Relaxed structures: CaCuF6

In CaCuF6, every Ca atom was replaced by Mg, Sr or Ba. Each began in the structure of CaCuF6, and the atoms and the lattice relaxed within its symmetry.

SrCuF6 (C2/m), held on the lattice of CaCuF6, relaxed in PBEsol (GPAW):
{"group": "C2/m", "cell": {"a": 6.009, "b": 6.677, "c": 4.967, "beta": 110.52}, "sites": [["Cu", "2d", 0, 0.5, 0.5], ["F", "4i", 0.2101, 0, 0.5341], ["F", "8j", 0.1135, 0.3144, 0.7924], ["Sr", "2a", 0, 0, 0]]}
